Relaxed structures: Sn6SiO8

The amount of Bi in Sn6SiO8 was varied, by putting it in place of one Sn atom in cells of 30 and 15 atoms. In each cell the atoms and the lattice relaxed.

Bi substituting for Sn in Sn6SiO8 (F-43m), 8.33% Bi, spin-polarized, relaxed in PBEsol:
{"group": "Pmm2", "cell": {"a": 7.271, "b": 7.461, "c": 9.95}, "sites": [["Bi", "1a", 0, 0, 0.2723], ["O", "2e", 0.2118, 0, 0.119], ["O", "2e", 0.3128, 0, 0.8419], ["O", "2f", 0.1864, 0.5, 0.3406], ["O", "2f", 0.2877, 0.5, 0.6067], ["O", "2g", 0, 0.2037, 0.8927], ["O", "2g", 0, 0.3192, 0.1507], ["O", "2h", 0.5, 0.1839, 0.6535], ["O", "2h", 0.5, 0.2932, 0.3884], ["Si", "1b", 0, 0.5, 0.2457], ["Si", "1c", 0.5, 0, 0.7478], ["Sn", "1a", 0, 0, 0.7487], ["Sn", "1d", 0.5, 0.5, 0.2458], ["Sn", "1d", 0.5, 0.5, 0.749], ["Sn", "4i", 0.2409, 0.2375, 0.0038], ["Sn", "4i", 0.257, 0.2627, 0.4971]]}

Bi substituting for Sn in Sn6SiO8 (F-43m), 16.7% Bi, spin-polarized, relaxed in r2SCAN:
{"group": "Imm2", "cell": {"a": 7.282, "b": 8.117, "c": 9.217}, "sites": [["Bi", "2a", 0, 0, 0.6946], ["O", "4c", 0.1877, 0.5, 0.6654], ["O", "4c", 0.1995, 0, 0.8718], ["O", "4d", 0, 0.1846, 0.1172], ["O", "4d", 0, 0.3313, 0.8637], ["Si", "2b", 0, 0.5, 0.7651], ["Sn", "2a", 0, 0, 0.2724], ["Sn", "8e", 0.2364, 0.2174, 0.9954]]}

Bi substituting for Sn in Sn6SiO8 (F-43m), 16.7% Bi, spin-polarized, relaxed in PBEsol (doubtful):
{"group": "Imm2", "cell": {"a": 7.226, "b": 8.112, "c": 9.071}, "sites": [["Bi", "2a", 0, 0, 0.6886], ["O", "4c", 0.19, 0.5, 0.6644], ["O", "4c", 0.2039, 0, 0.8674], ["O", "4d", 0, 0.1876, 0.1214], ["O", "4d", 0, 0.3294, 0.8634], ["Si", "2b", 0, 0.5, 0.7657], ["Sn", "2a", 0, 0, 0.2776], ["Sn", "8e", 0.2395, 0.2173, 0.9962]]}
